Computed properties of Lu3BiSb2O6 (C2/m)

Lu3BiSb2O6 was derived from LuBiO2 (R-3m) by replacing 66.7% of the Bi by Sb in an ordered pattern.

How was it computed?
We optimised the atoms and lattice with plane-wave r2SCAN, keeping the symmetry. For comparison we relaxed it with PBEsol and the machine-learned potential SevenNet-0.

Computing times, on virtual CPUs of a shared AMD EPYC server
Method | k-points | One run
r2SCAN | 6×6×4 | 1.7 min on 1 CPU
PBEsol | 6×6×4 | 71 s on 1 CPU
HSE06 | 6×6×4 | 1.7 min on 6 CPUs
SevenNet-0 | n/a | under 1 s on 1 CPU
One run is the wall time to compute the 12-atom cell from scratch, at fixed geometry with those k-points, plus any analysis of its bands, orbitals and charges, which differs between methods.

The density of states is a broadened average over interpolated bands, and can be 20% or more from the value at the Fermi level itself. A review of the runs doubts the density of states from r2SCAN, PBEsol and HSE06, as the k-mesh, or the interpolation on it, may be too coarse.

What does the calculation predict?
Method | Formation energy (eV/atom) | Volume per atom (Å³) | Bulk modulus (GPa) | Density of states within 0.4 eV of E_F (states/eV per atom)
r2SCAN | −2.532 | 17.02 | n/a | 0.17
PBEsol | −2.394 | 16.79 | 121 | 0.18
SevenNet-0 | −2.405 | 17.54 | n/a | n/a

It has no band gap in r2SCAN, and the states at the Fermi level are mainly Sb p and Bi p. It has none in HSE06 either. With 8×8×6 k-points in place of 6×6×4, r2SCAN gives a density of states within 0.4 eV of E_F of 0.15 states/eV per atom.

What is known of its stability?
At 0 K, SevenNet-0 finds it unstable, with imaginary vibration at the zone centre (down to 150i cm⁻¹).

Where are the atoms?
The crystal is monoclinic, C2/m (No. 12), with a = 5.878 Å, b = 10.274 Å, c = 7.036 Å, β = 106.0°. Its sites are O 8j (0.387, 0.3321, 0.160), 4i (0.383, 0, 0.152); Lu 4g (0, 0.3333, 0), 2a (0, 0, 0); Sb 4h (0, 0.1763, 1/2); Bi 2d (0, 1/2, 1/2).